Relaxed structures: Y3Sb2Te

The outermost plane of Y on both faces of a (10-10) film of Y3Sb2Te was replaced by Sc, Gd or Lu. The film has 18 atoms in its cell. They relaxed, at the in-plane lattice that an earlier step gave it.

A (10-10) film of Y3Sb2Te, about 11 Å thick ({211} on the underlying cubic axes), relaxed in PBEsol (VASP):
18
Lattice="4.3236 0 0 0 10.5715 0 0 0 22.9853" pbc="T T F"
Sb 0 8.858 6.421
Y 0 3.424 6.766
Te 2.162 5.287 7.647
Y 2.162 10.441 7.745
Y 0 7.178 8.87
Sb 0 1.701 9.028
Y 2.162 3.47 10.243
Sb 2.162 8.801 10.274
Y 0 0 11.493
Te 0 5.286 11.493
Sb 2.162 1.77 12.711
Y 2.162 7.101 12.742
Sb 0 8.87 13.957
Y 0 3.393 14.115
Y 2.162 0.131 15.24
Te 2.162 5.284 15.338
Y 0 7.147 16.219
Sb 0 1.713 16.565

A (10-10) film of Y3Sb2Te, about 11 Å thick ({211} on the underlying cubic axes), relaxed in r2SCAN (our DFT code):
18
Lattice="4.3236 0 0 0 10.5715 0 0 0 22.9853" pbc="T T F"
Sb 0 8.934 6.248
Y 0 3.238 6.589
Te 2.162 5.187 7.547
Y 2.162 10.485 7.619
Y 0 7.209 8.661
Sb 0 1.711 9.016
Y 2.162 3.446 10.24
Sb 2.162 8.78 10.199
Y 0 0 11.493
Te 0 5.286 11.493
Y 2.162 7.126 12.745
Sb 2.162 1.791 12.786
Sb 0 8.861 13.969
Y 0 3.362 14.324
Y 2.162 0.086 15.366
Te 2.162 5.385 15.439
Y 0 7.334 16.396
Sb 0 1.637 16.737

A (10-10) film of Y3Sb2Te, about 11 Å thick ({211} on the underlying cubic axes), with Sc for the outermost Y, relaxed in PBEsol (VASP):
18
Lattice="4.3236 0 0 0 10.5715 0 0 0 23.1353" pbc="T T F"
Sb 0 8.751 6.553
Sc 0 3.802 7.304
Te 2.162 5.492 7.671
Y 2.162 10.28 7.884
Sb 0 1.665 8.975
Y 0 7.172 9.071
Y 2.162 3.509 10.211
Sb 2.162 8.77 10.461
Y 0 0 11.568
Te 0 5.286 11.568
Sb 2.162 1.801 12.674
Y 2.162 7.062 12.924
Y 0 3.4 14.064
Sb 0 8.906 14.16
Y 2.162 0.291 15.251
Te 2.162 5.08 15.464
Sc 0 6.77 15.831
Sb 0 1.821 16.582

A (10-10) film of Y3Sb2Te, about 11 Å thick ({211} on the underlying cubic axes), with Sc for the outermost Y, relaxed in r2SCAN (our DFT code):
18
Lattice="4.3236 0 0 0 10.5715 0 0 0 23.1353" pbc="T T F"
Sb 0 8.828 6.386
Sc 0 3.533 7.001
Te 2.162 5.243 7.626
Y 2.162 10.386 7.715
Y 0 7.201 8.849
Sb 0 1.691 9.011
Y 2.162 3.44 10.293
Sb 2.162 8.785 10.32
Y 0 0 11.568
Te 0 5.286 11.568
Sb 2.162 1.787 12.815
Y 2.162 7.131 12.842
Sb 0 8.881 14.125
Y 0 3.37 14.286
Y 2.162 0.186 15.42
Te 2.162 5.329 15.509
Sc 0 7.039 16.134
Sb 0 1.744 16.75

A (10-10) film of Y3Sb2Te, about 11 Å thick ({211} on the underlying cubic axes), with Lu for the outermost Y, relaxed in PBEsol (VASP):
18
Lattice="4.3236 0 0 0 10.5715 0 0 0 23.1353" pbc="T T F"
Sb 0 8.844 6.509
Lu 0 3.372 6.853
Te 2.162 5.223 7.728
Y 2.162 10.473 7.766
Y 0 7.175 8.943
Sb 0 1.711 9.116
Sb 2.162 8.821 10.314
Y 2.162 3.458 10.354
Y 0 0 11.568
Te 0 5.286 11.568
Sb 2.162 1.75 12.822
Y 2.162 7.114 12.781
Sb 0 8.86 14.02
Y 0 3.396 14.192
Y 2.162 0.098 15.37
Te 2.162 5.348 15.407
Lu 0 7.199 16.282
Sb 0 1.728 16.627

A (10-10) film of Y3Sb2Te, about 11 Å thick ({211} on the underlying cubic axes), with Lu for the outermost Y, relaxed in r2SCAN (our DFT code):
18
Lattice="4.3236 0 0 0 10.5715 0 0 0 23.1353" pbc="T T F"
Sb 0 8.884 6.341
Lu 0 3.241 6.711
Te 2.162 5.152 7.634
Y 2.162 10.493 7.641
Y 0 7.201 8.765
Sb 0 1.711 9.086
Y 2.162 3.434 10.338
Sb 2.162 8.799 10.256
Y 0 0 11.568
Te 0 5.286 11.568
Y 2.162 7.138 12.798
Sb 2.162 1.773 12.879
Sb 0 8.861 14.05
Y 0 3.371 14.37
Y 2.162 0.079 15.494
Te 2.162 5.419 15.501
Lu 0 7.331 16.424
Sb 0 1.688 16.794
